Relaxed structures: TiPt7

In TiPt7, every Ti atom was replaced by Mn, Zr or Hf. Each began in the structure of TiPt7, and the atoms and the lattice relaxed within its symmetry.

MnPt7 (I4/mmm), spin-polarized, relaxed in r2SCAN (VASP):
{"group": "I4/mmm", "cell": {"a": 3.91, "c": 15.876}, "sites": [["Mn", "2a", 0, 0, 0], ["Pt", "2b", 0, 0, 0.5], ["Pt", "4e", 0, 0, 0.2543], ["Pt", "8g", 0, 0.5, 0.1219]]}

ZrPt7 (I4/mmm), relaxed in PBEsol (VASP):
{"group": "I4/mmm", "cell": {"a": 3.951, "c": 15.892}, "sites": [["Pt", "2b", 0, 0, 0.5], ["Pt", "4e", 0, 0, 0.254], ["Pt", "8g", 0, 0.5, 0.1242], ["Zr", "2a", 0, 0, 0]]}

HfPt7 (I4/mmm), relaxed in PBEsol (VASP):
{"group": "I4/mmm", "cell": {"a": 3.944, "c": 15.855}, "sites": [["Hf", "2a", 0, 0, 0], ["Pt", "2b", 0, 0, 0.5], ["Pt", "4e", 0, 0, 0.2542], ["Pt", "8g", 0, 0.5, 0.1235]]}

MnPt7 (I4/mmm), held on the lattice of TiPt7, spin-polarized, relaxed in r2SCAN (VASP):
{"group": "I4/mmm", "cell": {"a": 3.933, "c": 15.748}, "sites": [["Mn", "2a", 0, 0, 0], ["Pt", "2b", 0, 0, 0.5], ["Pt", "4e", 0, 0, 0.2541], ["Pt", "8g", 0, 0.5, 0.1219]]}

MnPt7 (I4/mmm), held on the lattice of TiPt7, spin-polarized, relaxed in PBEsol (VASP):
{"group": "I4/mmm", "cell": {"a": 3.905, "c": 15.637}, "sites": [["Mn", "2a", 0, 0, 0], ["Pt", "2b", 0, 0, 0.5], ["Pt", "4e", 0, 0, 0.2535], ["Pt", "8g", 0, 0.5, 0.1214]]}
